Relaxed structures: Mg2CdZnTe4

The Mg and Zn atoms of Mg2CdZnTe4 were arranged in different patterns on the sites that they share. All patterns used one cell of 16 atoms with 6 of these sites, and the atoms and the lattice relaxed.

Mg2CdZnTe4 (P-4m2), relaxed in HSE06 (VASP):
{"group": "P-4m2", "cell": {"a": 4.521, "c": 12.861}, "sites": [["Cd", "1d", 0, 0, 0.5], ["Mg", "2f", 0.5, 0.5, 0.2415], ["Te", "2g", 0, 0.5, 0.3677], ["Te", "2g", 0, 0.5, 0.8857], ["Zn", "1a", 0, 0, 0]]}

Mg2CdZnTe4 (P-4m2), relaxed in PBEsol (VASP):
{"group": "P-4m2", "cell": {"a": 4.485, "c": 12.803}, "sites": [["Cd", "1d", 0, 0, 0.5], ["Mg", "2f", 0.5, 0.5, 0.2413], ["Te", "2g", 0, 0.5, 0.3688], ["Te", "2g", 0, 0.5, 0.8873], ["Zn", "1a", 0, 0, 0]]}

Mg2CdZnTe4 (P-4m2), relaxed in PBEsol+D3 (SIESTA):
{"group": "P-4m2", "cell": {"a": 4.447, "c": 12.609}, "sites": [["Cd", "1d", 0, 0, 0.5], ["Mg", "2f", 0.5, 0.5, 0.2415], ["Te", "2g", 0, 0.5, 0.3694], ["Te", "2g", 0, 0.5, 0.8875], ["Zn", "1a", 0, 0, 0]]}

Mg2CdZnTe4 (I-42m), relaxed in PBEsol (VASP):
{"group": "I-42m", "cell": {"a": 6.372, "c": 25.352}, "sites": [["Cd", "4c", 0, 0.5, 0], ["Mg", "4d", 0, 0.5, 0.25], ["Mg", "4e", 0, 0, 0.127], ["Te", "8i", 0.2379, 0.2379, 0.6857], ["Te", "8i", 0.2428, 0.2428, 0.4341], ["Zn", "4e", 0, 0, 0.3757]]}

Mg2CdZnTe4 (I-42m), relaxed in r2SCAN (VASP):
{"group": "I-42m", "cell": {"a": 6.404, "c": 25.549}, "sites": [["Cd", "4c", 0, 0.5, 0], ["Mg", "4d", 0, 0.5, 0.25], ["Mg", "4e", 0, 0, 0.1271], ["Te", "8i", 0.2396, 0.2396, 0.6862], ["Te", "8i", 0.2434, 0.2434, 0.4335], ["Zn", "4e", 0, 0, 0.3749]]}

Mg2CdZnTe4 (I-42m), relaxed in PBEsol+D3 (SIESTA):
{"group": "I-42m", "cell": {"a": 6.308, "c": 25.1}, "sites": [["Cd", "4c", 0, 0.5, 0], ["Mg", "4d", 0, 0.5, 0.25], ["Mg", "4e", 0, 0, 0.1252], ["Te", "8i", 0.2399, 0.2399, 0.6854], ["Te", "8i", 0.241, 0.241, 0.4346], ["Zn", "4e", 0, 0, 0.3748]]}

Mg2CdZnTe4 (C2), relaxed in PBEsol (VASP):
{"group": "C2", "cell": {"a": 9.011, "b": 25.336, "c": 6.362, "beta": 134.88}, "sites": [["Cd", "2a", 0, 0.2497, 0], ["Cd", "2a", 0, 0.7458, 0], ["Mg", "2a", 0, 0.0018, 0], ["Mg", "2b", 0, 0.1226, 0.5], ["Mg", "2b", 0, 0.3792, 0.5], ["Mg", "2b", 0, 0.8761, 0.5], ["Te", "4c", 0.2317, 0.5623, 0.9817], ["Te", "4c", 0.2431, 0.4421, 0.4798], ["Te", "4c", 0.2436, 0.682, 0.5072], ["Te", "4c", 0.2494, 0.8137, 0.0061], ["Zn", "2a", 0, 0.5025, 0], ["Zn", "2b", 0, 0.622, 0.5]]}

Mg2CdZnTe4 (C2), relaxed in r2SCAN (VASP):
{"group": "C2", "cell": {"a": 9.059, "b": 25.518, "c": 6.398, "beta": 134.91}, "sites": [["Cd", "2a", 0, 0.2496, 0], ["Cd", "2a", 0, 0.7464, 0], ["Mg", "2a", 0, 0.0015, 0], ["Mg", "2b", 0, 0.1222, 0.5], ["Mg", "2b", 0, 0.3791, 0.5], ["Mg", "2b", 0, 0.8768, 0.5], ["Te", "4c", 0.2339, 0.5621, 0.9838], ["Te", "4c", 0.2435, 0.4418, 0.4821], ["Te", "4c", 0.2442, 0.6816, 0.5061], ["Te", "4c", 0.2493, 0.8145, 0.0046], ["Zn", "2a", 0, 0.5024, 0], ["Zn", "2b", 0, 0.6218, 0.5]]}

Mg2CdZnTe4 (C2), relaxed in PBEsol+D3 (SIESTA):
{"group": "C2", "cell": {"a": 8.909, "b": 25.062, "c": 6.306, "beta": 134.89}, "sites": [["Cd", "2a", 0, 0.256, 0], ["Cd", "2a", 0, 0.7481, 0], ["Mg", "2a", 0, 0.9967, 0], ["Mg", "2b", 0, 0.1253, 0.5], ["Mg", "2b", 0, 0.62, 0.5], ["Mg", "2b", 0, 0.8756, 0.5], ["Te", "4c", 0.2313, 0.4376, 0.4775], ["Te", "4c", 0.2448, 0.3177, 0.976], ["Te", "4c", 0.2464, 0.5582, 0.0095], ["Te", "4c", 0.2484, 0.1868, 0.487], ["Zn", "2a", 0, 0.4988, 0], ["Zn", "2b", 0, 0.3789, 0.5]]}

Mg2CdZnTe4 (Pmm2), relaxed in HSE06 (VASP):
{"group": "Pmm2", "cell": {"a": 4.517, "b": 4.522, "c": 12.865}, "sites": [["Cd", "1a", 0, 0, 0.5065], ["Mg", "1a", 0, 0, 0.9938], ["Mg", "1d", 0.5, 0.5, 0.2479], ["Te", "1b", 0, 0.5, 0.1206], ["Te", "1b", 0, 0.5, 0.6386], ["Te", "1c", 0.5, 0, 0.374], ["Te", "1c", 0.5, 0, 0.8664], ["Zn", "1d", 0.5, 0.5, 0.7522]]}

Mg2CdZnTe4 (Pmm2), relaxed in PBEsol (VASP):
{"group": "Pmm2", "cell": {"a": 4.479, "b": 4.487, "c": 12.804}, "sites": [["Cd", "1a", 0, 0, 0.508], ["Mg", "1a", 0, 0, 0.9924], ["Mg", "1d", 0.5, 0.5, 0.2491], ["Te", "1b", 0, 0.5, 0.1205], ["Te", "1b", 0, 0.5, 0.639], ["Te", "1c", 0.5, 0, 0.3765], ["Te", "1c", 0.5, 0, 0.8634], ["Zn", "1d", 0.5, 0.5, 0.751]]}

Mg2CdZnTe4 (Pmm2), relaxed in r2SCAN (VASP):
{"group": "Pmm2", "cell": {"a": 4.51, "b": 4.516, "c": 12.862}, "sites": [["Cd", "1c", 0.5, 0, 0.5072], ["Mg", "1b", 0, 0.5, 0.2481], ["Mg", "1c", 0.5, 0, 0.9932], ["Te", "1a", 0, 0, 0.3744], ["Te", "1a", 0, 0, 0.8654], ["Te", "1d", 0.5, 0.5, 0.1204], ["Te", "1d", 0.5, 0.5, 0.6394], ["Zn", "1b", 0, 0.5, 0.7519]]}

Mg2CdZnTe4 (Pmm2), relaxed in PBEsol+D3 (SIESTA):
{"group": "Pmm2", "cell": {"a": 4.436, "b": 4.445, "c": 12.654}, "sites": [["Cd", "1a", 0, 0, 0.5081], ["Mg", "1a", 0, 0, 0.9918], ["Mg", "1d", 0.5, 0.5, 0.2498], ["Te", "1b", 0, 0.5, 0.1204], ["Te", "1b", 0, 0.5, 0.6388], ["Te", "1c", 0.5, 0, 0.3776], ["Te", "1c", 0.5, 0, 0.8625], ["Zn", "1d", 0.5, 0.5, 0.751]]}
